Relaxed structures: B2NP

In B2NP, every B atom was replaced by Al or Ga. Each began in the structure of B2NP, and the atoms and the lattice relaxed within its symmetry.

B2NP (P-3m1), unstable to distortion according to a learned potential, relaxed in rVV10 (VASP):
{"group": "P-3m1", "cell": {"a": 2.637, "c": 14.498}, "sites": [["B", "2c", 0, 0, 0.0568], ["B", "2c", 0, 0, 0.3849], ["N", "2d", "1/3", "2/3", 0.6151], ["P", "2d", "1/3", "2/3", 0.1428]]}

Al2NP (P-3m1), unstable to distortion according to a learned potential, relaxed in rVV10 (VASP):
{"group": "P-3m1", "cell": {"a": 3.176, "c": 16.156}, "sites": [["Al", "2c", 0, 0, 0.0802], ["Al", "2c", 0, 0, 0.3856], ["N", "2d", "1/3", "2/3", 0.614], ["P", "2d", "1/3", "2/3", 0.1772]]}

Ga2NP (P-3m1), unstable to distortion according to a learned potential, relaxed in rVV10 (VASP):
{"group": "P-3m1", "cell": {"a": 3.27, "c": 15.726}, "sites": [["Ga", "2c", 0, 0, 0.0789], ["Ga", "2c", 0, 0, 0.3878], ["N", "2d", "1/3", "2/3", 0.6119], ["P", "2d", "1/3", "2/3", 0.1769]]}
